Relaxed structures: InAlS3

In InAlS3, every S atom was replaced by O or Te. Each began in the structure of InAlS3, and the atoms and the lattice relaxed within its symmetry.

InAlS3 (C2/m), relaxed in BEEF-vdW (VASP):
{"group": "C2/m", "cell": {"a": 13.055, "b": 3.731, "c": 10.398, "beta": 93.73}, "sites": [["Al", "4i", 0.0826, 0.5, 0.79], ["In", "4i", 0.1523, 0, 0.39], ["S", "4i", 0.0946, 0.5, 0.2379], ["S", "4i", 0.1384, 0, 0.8862], ["S", "4i", 0.1491, 0.5, 0.5798]]}

InAlS3 (C2/m), relaxed in HSE06+D3(BJ) (our DFT code):
{"group": "C2/m", "cell": {"a": 12.561, "b": 3.661, "c": 9.677, "beta": 94.02}, "sites": [["Al", "4i", 0.0828, 0.5, 0.8038], ["In", "4i", 0.1535, 0, 0.3811], ["S", "4i", 0.0984, 0.5, 0.2197], ["S", "4i", 0.1447, 0.5, 0.5786], ["S", "4i", 0.1447, 0, 0.9033]]}

InAlS3 (C2/m), relaxed in LDA (SIESTA):
{"group": "C2/m", "cell": {"a": 12.502, "b": 3.67, "c": 9.579, "beta": 94.39}, "sites": [["Al", "4i", 0.0818, 0.5, 0.8051], ["In", "4i", 0.1529, 0, 0.3792], ["S", "4i", 0.1009, 0.5, 0.2113], ["S", "4i", 0.143, 0.5, 0.5776], ["S", "4i", 0.1474, 0, 0.9065]]}

InAlO3 (C2/m), relaxed in r2SCAN+D3(BJ) (our DFT code):
{"group": "C2/m", "cell": {"a": 12.141, "b": 3.143, "c": 6.091, "beta": 100.18}, "sites": [["Al", "4i", 0.1226, 0.5, 0.8603], ["In", "4i", 0.1332, 0, 0.3535], ["O", "4i", 0.0217, 0.5, 0.2536], ["O", "4i", 0.1523, 0, 0.9951], ["O", "4i", 0.1856, 0.5, 0.6142]]}

InAlO3 (C2/m), relaxed in rVV10 (our DFT code):
{"group": "C2/m", "cell": {"a": 12.321, "b": 3.194, "c": 6.204, "beta": 100.34}, "sites": [["Al", "4i", 0.1228, 0.5, 0.8593], ["In", "4i", 0.1329, 0, 0.3524], ["O", "4i", 0.0214, 0.5, 0.2527], ["O", "4i", 0.152, 0, 0.9919], ["O", "4i", 0.1856, 0.5, 0.6151]]}

InAlO3 (C2/m), relaxed in BEEF-vdW (VASP):
{"group": "C2/m", "cell": {"a": 12.356, "b": 3.192, "c": 6.222, "beta": 100.43}, "sites": [["Al", "4i", 0.122, 0.5, 0.8575], ["In", "4i", 0.1335, 0, 0.3511], ["O", "4i", 0.022, 0.5, 0.2541], ["O", "4i", 0.151, 0, 0.9902], ["O", "4i", 0.1857, 0.5, 0.6151]]}

InAlO3 (C2/m), relaxed in HSE06+D3(BJ) (our DFT code):
{"group": "C2/m", "cell": {"a": 12.015, "b": 3.133, "c": 6.076, "beta": 100.47}, "sites": [["Al", "4i", 0.1247, 0.5, 0.8618], ["In", "4i", 0.1325, 0, 0.3536], ["O", "4i", 0.0211, 0.5, 0.2524], ["O", "4i", 0.154, 0, 0.9971], ["O", "4i", 0.1856, 0.5, 0.6134]]}

InAlTe3 (C2/m), unstable to distortion according to a learned potential, relaxed in rVV10 (our DFT code):
{"group": "C2/m", "cell": {"a": 14.283, "b": 4.269, "c": 11.335, "beta": 95.99}, "sites": [["Al", "4i", 0.079, 0.5, 0.7967], ["In", "4i", 0.1617, 0, 0.3757], ["Te", "4i", 0.109, 0.5, 0.2065], ["Te", "4i", 0.1331, 0.5, 0.5708], ["Te", "4i", 0.1463, 0, 0.9123]]}

InAlTe3 (C2/m), unstable to distortion according to a learned potential, relaxed in BEEF-vdW (VASP):
{"group": "C2/m", "cell": {"a": 14.542, "b": 4.257, "c": 11.968, "beta": 95.1}, "sites": [["Al", "4i", 0.0774, 0.5, 0.7822], ["In", "4i", 0.1613, 0, 0.3844], ["Te", "4i", 0.1075, 0.5, 0.2261], ["Te", "4i", 0.1375, 0.5, 0.5706], ["Te", "4i", 0.1397, 0, 0.8918]]}

InAlTe3 (C2/m), unstable to distortion according to a learned potential, relaxed in HSE06+D3(BJ) (our DFT code):
{"group": "C2/m", "cell": {"a": 13.91, "b": 4.135, "c": 10.915, "beta": 96.0}, "sites": [["Al", "4i", 0.0772, 0.5, 0.7978], ["In", "4i", 0.1611, 0, 0.376], ["Te", "4i", 0.1111, 0.5, 0.2056], ["Te", "4i", 0.134, 0.5, 0.5701], ["Te", "4i", 0.1465, 0, 0.9133]]}

InAlTe3 (C2/m), unstable to distortion according to a learned potential, relaxed in LDA (SIESTA):
{"group": "C2/m", "cell": {"a": 13.726, "b": 4.168, "c": 10.897, "beta": 96.15}, "sites": [["Al", "4i", 0.0769, 0.5, 0.7995], ["In", "4i", 0.1597, 0, 0.376], ["Te", "4i", 0.1148, 0.5, 0.2004], ["Te", "4i", 0.1311, 0.5, 0.57], ["Te", "4i", 0.1469, 0, 0.9206]]}
